Relaxed structures: ScMnGe

Films of ScMnGe with (001) faces were cut to different thicknesses. Each has the bulk's composition, and bare surfaces. Indices refer to the conventional cell of the ordered crystal (I4/mmm). The in-plane lattice was held at the bulk's, and all atoms relaxed.

ScMnGe (I4/mmm), spin-polarized, relaxed in PBEsol (our DFT code):
{"group": "I4/mmm", "cell": {"a": 3.783, "c": 13.392}, "sites": [["Ge", "4e", 0, 0, 0.3794], ["Mn", "4c", 0, 0.5, 0], ["Sc", "4e", 0, 0, 0.1634]]}

The (001) surface of ScMnGe (I4/mmm), 6.7 Å film, spin-polarized, relaxed in PBEsol (our DFT code):
6
Lattice="3.7827 0 0 0 3.7827 0 0 0 17.3737" pbc="T T F"
Sc 1.891 1.891 6.618
Ge 0 0 7.058
Mn 1.891 0 8.687
Mn 0 1.891 8.687
Ge 0 0 10.315
Sc 1.891 1.891 10.756

The (001) surface of ScMnGe (I4/mmm), 13.4 Å film, spin-polarized, relaxed in PBEsol (our DFT code):
12
Lattice="3.7827 0 0 0 3.7827 0 0 0 24.0672" pbc="T T F"
Sc 1.891 1.891 6.633
Ge 0 0 7.06
Mn 1.891 0 8.683
Mn 0 1.891 8.683
Ge 0 0 10.295
Sc 1.891 1.891 10.885
Sc 0 0 13.182
Ge 1.891 1.891 13.772
Mn 1.891 0 15.385
Mn 0 1.891 15.385
Ge 1.891 1.891 17.007
Sc 0 0 17.435

The (001) surface of ScMnGe (I4/mmm), 13.4 Å film, spin-polarized, relaxed in r2SCAN (GPAW) (doubtful):
12
Lattice="3.9075 0 0 0 3.9075 0 0 0 24.0672" pbc="T T F"
Sc 1.954 1.954 6.262
Ge 0 0 6.663
Mn 1.954 0 8.526
Mn 0 1.954 8.526
Ge 0 0 10.303
Sc 1.954 1.954 10.957
Sc 0 0 13.11
Ge 1.954 1.954 13.764
Mn 1.954 0 15.541
Mn 0 1.954 15.541
Ge 1.954 1.954 17.404
Sc 0 0 17.805

The (001) surface of ScMnGe (I4/mmm), 20.1 Å film, spin-polarized, relaxed in PBEsol (our DFT code):
18
Lattice="3.7827 0 0 0 3.7827 0 0 0 30.7606" pbc="T T F"
Sc 1.891 1.891 6.628
Ge 0 0 7.059
Mn 1.891 0 8.684
Mn 0 1.891 8.684
Ge 0 0 10.297
Sc 1.891 1.891 10.876
Sc 0 0 13.186
Ge 1.891 1.891 13.766
Mn 1.891 0 15.38
Mn 0 1.891 15.38
Ge 1.891 1.891 16.994
Sc 0 0 17.574
Sc 1.891 1.891 19.885
Ge 0 0 20.464
Mn 1.891 0 22.077
Mn 0 1.891 22.077
Ge 0 0 23.702
Sc 1.891 1.891 24.132
